Relaxed structures: ZrMoN2

Films of ZrMoN2 with (11-20) faces were cut to different thicknesses. Each has the bulk's composition, and bare surfaces. Indices refer to the conventional cell of the ordered crystal (P-6m2). The in-plane lattice was held at the bulk's, and all atoms relaxed.

ZrMoN2 (P-6m2), relaxed in PBEsol (Quantum ESPRESSO):
{"group": "P-6m2", "cell": {"a": 2.937, "c": 5.821}, "sites": [["Mo", "1e", "2/3", "1/3", 0], ["N", "2h", "1/3", "2/3", 0.225], ["Zr", "1f", "2/3", "1/3", 0.5]]}

The (11-20) surface of ZrMoN2 (P-6m2), 4.4 Å film, relaxed in PBEsol (Quantum ESPRESSO):
12
Lattice="5.8211 0 0 0 5.0872 0 0 0 15.9403" pbc="T T F"
Zr 2.911 4.354 6.467
N 1.361 0.737 6.648
N 4.46 0.737 6.648
Mo 0 4.355 6.708
Zr 2.911 1.637 7.97
Mo 0 1.766 7.97
N 1.442 3.378 7.97
N 4.379 3.378 7.97
Mo 0 4.355 9.232
N 1.361 0.737 9.292
N 4.46 0.737 9.292
Zr 2.911 4.354 9.473

The (11-20) surface of ZrMoN2 (P-6m2), 5.9 Å film, relaxed in PBEsol (Quantum ESPRESSO):
16
Lattice="5.8211 0 0 0 5.0872 0 0 0 17.4104" pbc="T T F"
Zr 2.911 4.338 6.409
N 1.383 0.711 6.667
N 4.438 0.711 6.667
Mo 0 4.374 6.727
Zr 2.911 1.692 7.893
Mo 0 1.722 7.966
N 1.381 3.401 7.957
N 4.44 3.401 7.957
Mo 0 4.265 9.445
N 1.381 0.857 9.454
N 4.44 0.857 9.454
Zr 2.911 4.236 9.518
Mo 0 1.83 10.684
N 1.383 3.254 10.743
N 4.438 3.254 10.743
Zr 2.911 1.794 11.001

The (11-20) surface of ZrMoN2 (P-6m2), 7.4 Å film, relaxed in PBEsol (Quantum ESPRESSO):
20
Lattice="5.8211 0 0 0 5.0872 0 0 0 18.8805" pbc="T T F"
Zr 2.911 4.35 6.394
N 1.364 0.701 6.662
N 4.457 0.701 6.662
Mo 0 4.351 6.707
Zr 2.911 1.684 7.858
Mo 0 1.73 7.981
N 1.356 3.391 7.981
N 4.465 3.391 7.981
N 1.346 0.89 9.44
N 4.475 0.89 9.44
Mo 0 4.236 9.44
Zr 2.911 4.26 9.44
Mo 0 1.73 10.899
N 1.356 3.391 10.899
N 4.465 3.391 10.899
Zr 2.911 1.684 11.023
N 1.364 0.701 12.219
N 4.457 0.701 12.219
Mo 0 4.351 12.174
Zr 2.911 4.35 12.487

The (11-20) surface of ZrMoN2 (P-6m2), 8.8 Å film, relaxed in PBEsol (Quantum ESPRESSO):
24
Lattice="5.8211 0 0 0 5.0872 0 0 0 20.3506" pbc="T T F"
Zr 2.911 4.347 6.386
N 1.367 0.7 6.66
N 4.454 0.7 6.66
Mo 0 4.349 6.722
Zr 2.911 1.691 7.838
Mo 0 1.728 7.977
N 1.35 3.392 7.986
N 4.471 3.392 7.986
N 1.341 0.87 9.443
N 4.48 0.87 9.443
Zr 2.911 4.241 9.426
Mo 0 4.244 9.472
Mo 0 1.701 10.878
Zr 2.911 1.697 10.924
N 1.341 3.413 10.908
N 4.48 3.413 10.908
N 1.35 0.848 12.364
N 4.471 0.848 12.364
Mo 0 4.271 12.374
Zr 2.911 4.235 12.513
Mo 0 1.805 13.629
N 1.367 3.244 13.691
N 4.454 3.244 13.691
Zr 2.911 1.803 13.964
